Relaxed structures: CaHOF

In CaHOF, a fraction x of the Ca atoms was replaced by Zn. Every composition used one cell of 12 atoms with 3 of these sites, and the atoms and the lattice relaxed.

Ca2ZnH3O3F3 (Cm), relaxed in PBEsol:
{"group": "Cm", "cell": {"a": 5.976, "b": 10.276, "c": 5.2, "beta": 112.62}, "sites": [["Ca", "4b", 0.0115, 0.333, 0.0233], ["F", "2a", 0.4225, 0, 0.2483], ["F", "4b", 0.4226, 0.3396, 0.2394], ["H", "2a", 0.0378, 0.5, 0.5857], ["H", "4b", 0.0333, 0.1551, 0.5877], ["O", "2a", 0.1163, 0.5, 0.7931], ["O", "4b", 0.0923, 0.1562, 0.7945], ["Zn", "2a", 0.4676, 0.5, 0.9088]]}

CaZn2H3O3F3 (Cm), relaxed in r2SCAN:
{"group": "Cm", "cell": {"a": 5.632, "b": 9.752, "c": 5.182, "beta": 111.98}, "sites": [["Ca", "2a", 0.1461, 0.5, 0.9395], ["F", "2a", 0.2127, 0, 0.771], ["F", "4b", 0.2725, 0.3128, 0.7674], ["H", "2a", 0.1206, 0, 0.4058], ["H", "4b", 0.1424, 0.322, 0.4089], ["O", "2a", 0.0818, 0, 0.2062], ["O", "4b", 0.0676, 0.3279, 0.2064], ["Zn", "4b", 0.1827, 0.1667, 0.0434]]}

CaZn2H3O3F3 (Cm), relaxed in PBEsol:
{"group": "Cm", "cell": {"a": 5.666, "b": 9.735, "c": 5.096, "beta": 111.61}, "sites": [["Ca", "2a", 0.1881, 0.5, 0.0541], ["F", "2a", 0.1178, 0, 0.2395], ["F", "4b", 0.0738, 0.3132, 0.2409], ["H", "2a", 0.2093, 0, 0.5899], ["H", "4b", 0.1983, 0.3198, 0.5832], ["O", "2a", 0.2568, 0, 0.7984], ["O", "4b", 0.2721, 0.3267, 0.7931], ["Zn", "4b", 0.1516, 0.1671, 0.9546]]}

ZnHOF (Cm), relaxed in r2SCAN:
{"group": "Cm", "cell": {"a": 5.452, "b": 3.147, "c": 5.049, "beta": 111.07}, "sites": [["F", "2a", 0.0936, 0.5, 0.767], ["H", "2a", 0.4737, 0, 0.4075], ["O", "2a", 0.4045, 0, 0.1998], ["Zn", "2a", 0.0104, 0, 0.0172]]}

ZnHOF (started in Cm), relaxed in PBEsol:
{"group": "R3m", "cell": {"a": 3.156, "c": 13.916}, "sites": [["F", "3a", 0, 0, 0.4091], ["H", "3a", 0, 0, 0.5239], ["O", "3a", 0, 0, 0.5958], ["Zn", "3a", 0, 0, 0.9887]]}
